Relaxed structures: Ga2O3

Hydrostatic pressure was applied to Ga2O3. The atoms and the lattice relaxed at each pressure.

Ga2O3 (R-3c), at 1.5 GPa, relaxed in PBEsol (Quantum ESPRESSO):
{"group": "R-3c", "cell": {"a": 4.988, "c": 13.401}, "sites": [["Ga", "12c", 0, 0, 0.1442], ["O", "18e", 0, 0.3028, 0.75]]}
